TiMnIrZn (F-43m)

The starting structure is a calculated one from the Open Quantum Materials Database.

Method
The geometry is from r2SCAN (our DFT code, 500 eV cutoff) under symmetry constraints. Single-point runs followed with the hybrid HSE06 (our DFT code) and PBEsol+SOC (VASP). Values from PBEsol (our DFT code) follow a separate relaxation.

Computing times, on virtual CPUs of a shared AMD EPYC server
Method | k-points | One run
r2SCAN (our DFT code) | 12×12×12 | 71 s on 1 CPU
r2SCAN (VASP) | 12×12×12 | not given
PBEsol (our DFT code) | 12×12×12 | 37 s on 1 CPU
PBEsol+SOC (VASP) | 12×12×12 | not given
mBEEF (VASP) | 12×12×12 | not given
r2SCAN+rVV10 (our DFT code) | 12×12×12 | 41 s on 1 CPU
HSE06 (our DFT code) | 11×11×11 | 2.3 min on 12 CPUs
PBEsol+DMFT (w2dynamics) | 10×10×10 | not given
One run is the wall time to compute the 4-atom cell from scratch, at fixed geometry with those k-points, plus any analysis of its bands, orbitals and charges, which differs between methods. DMFT's k-points and times are for primitive cells, which can have fewer atoms, and one run covers its bands and all the iterations of its loop.

r2SCAN tends to overstate a metal's moments. The formation energy's elemental references include antiferromagnetic fcc Mn. HSE06 tends to make a metal's bands too wide and its moments too large, so a GGA is often nearer to measurement. The density of states is a broadened average over interpolated bands, and can be 20% or more from the value at the Fermi level itself. Bulk TiMnIrZn was computed with parallel spins. At its relaxed geometry under PBEsol, one antiparallel start ends within 15 meV per magnetic atom, so the true order is left open. That test may not hold for r2SCAN, which finds much larger moments.

Structure
data_TiMnIrZn
_symmetry_space_group_name_H-M 'F-43m'
_symmetry_Int_Tables_number 216
_cell_length_a 6.124
_cell_length_b 6.124
_cell_length_c 6.124
_cell_angle_alpha 90
_cell_angle_beta 90
_cell_angle_gamma 90
loop_
_atom_site_label
_atom_site_fract_x
_atom_site_fract_y
_atom_site_fract_z
Ti1 0 0 0
Mn1 0.25 0.25 0.25
Zn1 0 0 0.5
Ir1 0.25 0.25 0.75

Stability
At 0 K, PBEsol finds no imaginary vibration at the zone centre.

Properties
Property | r2SCAN | HSE06 | PBEsol | PBEsol+SOC
Formation energy (eV/atom) | −0.525 | n/a | −0.379 | n/a
Spin moment per atom (μB) | 0.94 | 1.00 | 0.49 | 0.58
Volume per atom (Å³) | 14.35 | n/a | 13.40 | n/a
Bulk modulus (GPa) | n/a | n/a | 197 | n/a
Density of states at E_F (states/eV per atom) | 0.62 | 0.24 | 1.03 | 1.20
Shear modulus (GPa) | n/a | n/a | 73 | n/a

It has no band gap in r2SCAN, and the states at the Fermi level are mainly Ti d and Mn d. It has none in HSE06 either. Dynamical mean-field theory (PBEsol+DMFT in w2dynamics; U = 6 eV and J = 0.76 eV on Mn d; U = 3.7 eV and J = 0.57 eV on Ti d) describes the paramagnet at 600 K. Such results depend on U and J. The paramagnet is a metal whose carriers scatter strongly off the large moments of Mn, so no mass enhancement is given. It has unscreened d moments of up to 2.8 μB.